Relaxed structures: W2S3Se

In W2S3Se, every W atom was replaced by Nb or Mo. Each began in the structure of W2S3Se, and the atoms and the lattice relaxed within its symmetry.

Nb2S3Se (P3m1), relaxed in PBE+D3(BJ):
{"group": "P3m1", "cell": {"a": 3.335, "c": 24.223}, "sites": [["Nb", "1b", "1/3", "2/3", 0.1292], ["Nb", "1b", "1/3", "2/3", 0.6175], ["Nb", "1c", "2/3", "1/3", 0.3746], ["Nb", "1c", "2/3", "1/3", 0.8726], ["S", "1b", "1/3", "2/3", 0.3106], ["S", "1b", "1/3", "2/3", 0.4388], ["S", "1b", "1/3", "2/3", 0.8096], ["S", "1c", "2/3", "1/3", 0.0649], ["S", "1c", "2/3", "1/3", 0.1933], ["S", "1c", "2/3", "1/3", 0.5549], ["Se", "1b", "1/3", "2/3", 0.9445], ["Se", "1c", "2/3", "1/3", 0.6896]]}

Mo2S3Se (P3m1), relaxed in PBE+D3(BJ):
{"group": "P3m1", "cell": {"a": 3.18, "c": 24.486}, "sites": [["Mo", "1b", "1/3", "2/3", 0.1284], ["Mo", "1b", "1/3", "2/3", 0.6192], ["Mo", "1c", "2/3", "1/3", 0.3741], ["Mo", "1c", "2/3", "1/3", 0.8734], ["S", "1b", "1/3", "2/3", 0.3107], ["S", "1b", "1/3", "2/3", 0.4377], ["S", "1b", "1/3", "2/3", 0.8104], ["S", "1c", "2/3", "1/3", 0.0649], ["S", "1c", "2/3", "1/3", 0.1919], ["S", "1c", "2/3", "1/3", 0.5562], ["Se", "1b", "1/3", "2/3", 0.9437], ["Se", "1c", "2/3", "1/3", 0.6895]]}
